Relaxed structures: SrSi2

Biaxial strain was applied to SrSi2 in the (001) plane. Positive strain is tensile. The atoms and the rest of the lattice relaxed, so that the only stress is the imposed one.

SrSi2 (I41/amd), -0.75% biaxial strain in the (001) plane, relaxed in PBEsol (GPAW):
{"group": "I4_1/amd", "origin": 2, "cell": {"a": 4.365, "c": 13.794}, "sites": [["Si", "8e", 0, 0.25, 0.2908], ["Sr", "4a", 0, 0.25, 0.875]]}

SrSi2 (I41/amd), +0.75% biaxial strain in the (001) plane, relaxed in PBEsol (GPAW):
{"group": "I4_1/amd", "origin": 2, "cell": {"a": 4.431, "c": 13.72}, "sites": [["Si", "8e", 0, 0.25, 0.2903], ["Sr", "4a", 0, 0.25, 0.875]]}

SrSi2 (I41/amd), +1.5% biaxial strain in the (001) plane, relaxed in PBEsol (GPAW):
{"group": "I4_1/amd", "origin": 2, "cell": {"a": 4.464, "c": 13.682}, "sites": [["Si", "8e", 0, 0.25, 0.29], ["Sr", "4a", 0, 0.25, 0.875]]}

SrSi2 (I41/amd), +1.5% biaxial strain in the (001) plane, other dimensions held, relaxed in PBEsol (GPAW):
{"group": "I4_1/amd", "origin": 2, "cell": {"a": 4.464, "c": 13.756}, "sites": [["Si", "8e", 0, 0.25, 0.2902], ["Sr", "4a", 0, 0.25, 0.875]]}
